Ti4HgPbC2 (P-6m2)

The starting structure is that of Ti2AlC (P6_3/mmc), with Al replaced by equal parts of Hg and Pb in one ordered arrangement.

We optimised the atoms and lattice with plane-wave PBEsol, keeping the symmetry. For comparison we relaxed it with the machine-learned potential PET-OMAD-S.

Computing times, on virtual CPUs of a shared Intel Xeon (Granite Rapids) server
Method | k-points | One run
PBEsol | 13×13×3 | 68 s on 1 CPU
r2SCAN | 13×13×3 | 43 s on 1 CPU
PET-OMAD-S | n/a | under 1 s on 1 CPU
One run is the wall time to compute the 8-atom cell from scratch, at fixed geometry with those k-points, plus any analysis of its bands, orbitals and charges, which differs between methods.

The density of states is a broadened average over interpolated bands, and can be 20% or more from the value at the Fermi level itself. The formation energy's elemental references include diamond-cubic C.

The crystal is hexagonal, P-6m2 (No. 187), with a = 3.136 Å, c = 13.876 Å. Its sites are C 2h (1/3, 2/3, 0.2520); Ti 2i (2/3, 1/3, 0.1728), 2g (0, 0, 0.3311); Hg 1f (2/3, 1/3, 1/2); Pb 1a (0, 0, 0).

At 0 K, PBEsol finds no imaginary vibration at the zone centre.

Property | PBEsol | PET-OMAD-S
Formation energy (eV/atom) | −0.682 | −0.679
Volume per atom (Å³) | 14.77 | 14.78
Bulk modulus (GPa) | 140 | 128
Density of states at E_F (states/eV per atom) | 0.41 | n/a
Shear modulus (GPa) | 89 | 74
Highest phonon at Γ (cm⁻¹) | 630 | 630

It has no band gap in PBEsol, and the states at the Fermi level are mainly Ti d.